Relaxed structures: SiGe

Films of SiGe with (110) faces were cut to different thicknesses. Hydrogen caps every broken bond. The in-plane lattice was held at the bulk's, and all atoms relaxed.

The (110) surface of SiGe (F-43m), 11.9 Å film, hydrogen-capped, relaxed in PBE (GPAW):
16
Lattice="5.6117 0 0 0 3.9681 0 0 0 25.4354" pbc="T T F"
H 2.291 0 6.516
H 4.765 1.984 6.559
Ge 1.386 0 7.796
Si 0.019 1.984 7.792
Si 2.81 0 9.749
Ge 4.209 1.984 9.749
Ge 1.405 0 11.728
Si 0.002 1.984 11.727
Si 2.808 0 13.709
Ge 4.211 1.984 13.708
Ge 1.403 0 15.687
Si 0.004 1.984 15.687
Si 2.825 0 17.643
Ge 4.192 1.984 17.639
H 1.959 0 18.876
H 5.097 1.984 18.92

The (110) surface of SiGe (F-43m), 15.8 Å film, hydrogen-capped, relaxed in PBE (GPAW):
20
Lattice="5.6117 0 0 0 3.9681 0 0 0 29.3906" pbc="T T F"
H 2.291 0 6.509
H 4.765 1.984 6.553
Ge 1.386 0 7.789
Si 0.019 1.984 7.785
Si 2.81 0 9.742
Ge 4.209 1.984 9.742
Ge 1.404 0 11.722
Si 0.001 1.984 11.721
Si 2.807 0 13.704
Ge 4.21 1.984 13.704
Ge 1.404 0 15.687
Si 0.002 1.984 15.687
Si 2.807 0 17.67
Ge 4.21 1.984 17.669
Ge 1.403 0 19.649
Si 0.004 1.984 19.648
Si 2.825 0 21.605
Ge 4.192 1.984 21.601
H 1.959 0 22.838
H 5.096 1.984 22.882
